Relaxed structures: MgPbO2

Biaxial strain was applied to a sheet of MgPbO2 in its plane. Positive strain is tensile. Only the atoms relaxed in the strained cells.

A sheet of MgPbO2, relaxed in PBEsol (VASP):
12
Lattice="3.9693 0 0 0 3.9693 0 0 0 23.717" pbc="T T F"
Pb 0 0 6.492
O 1.985 0 7.689
O 0 1.985 7.689
Pb 1.985 1.985 8.887
Mg 1.985 1.985 12.21
O 1.985 0 12.291
O 0 1.985 12.291
Mg 0 0 12.375
Pb 0 0 15.708
O 1.985 0 16.897
O 0 1.985 16.897
Mg 1.985 1.985 17.235

A sheet of MgPbO2, +1% biaxial strain in its plane, relaxed in PBEsol (VASP):
12
Lattice="4.0091 0 0 0 4.0091 0 0 0 23.717" pbc="T T F"
Pb 0 0 6.556
O 2.005 0 7.738
O 0 2.005 7.738
Pb 2.005 2.005 8.919
Mg 2.005 2.005 12.227
O 2.005 0 12.291
O 0 2.005 12.291
Mg 0 0 12.358
Pb 0 0 15.678
O 2.005 0 16.848
O 0 2.005 16.848
Mg 2.005 2.005 17.171

A sheet of MgPbO2, +2% biaxial strain in its plane, relaxed in PBEsol (VASP):
12
Lattice="4.0488 0 0 0 4.0488 0 0 0 23.717" pbc="T T F"
Pb 0 0 6.604
O 2.024 0 7.769
O 0 2.024 7.769
Pb 2.024 2.024 8.935
Mg 2.024 2.024 12.238
Mg 0 0 12.347
O 2.024 0 12.291
O 0 2.024 12.291
Pb 0 0 15.664
O 2.024 0 16.815
O 0 2.024 16.815
Mg 2.024 2.024 17.123

A sheet of MgPbO2, +4% biaxial strain in its plane, relaxed in PBEsol (VASP):
12
Lattice="4.1282 0 0 0 4.1282 0 0 0 23.717" pbc="T T F"
Pb 0 0 6.705
O 2.064 0 7.836
O 0 2.064 7.836
Pb 2.064 2.064 8.968
Mg 0 0 12.334
O 2.064 0 12.293
O 0 2.064 12.293
Mg 2.064 2.064 12.253
Pb 0 0 15.632
O 2.064 0 16.743
O 0 2.064 16.743
Mg 2.064 2.064 17.026
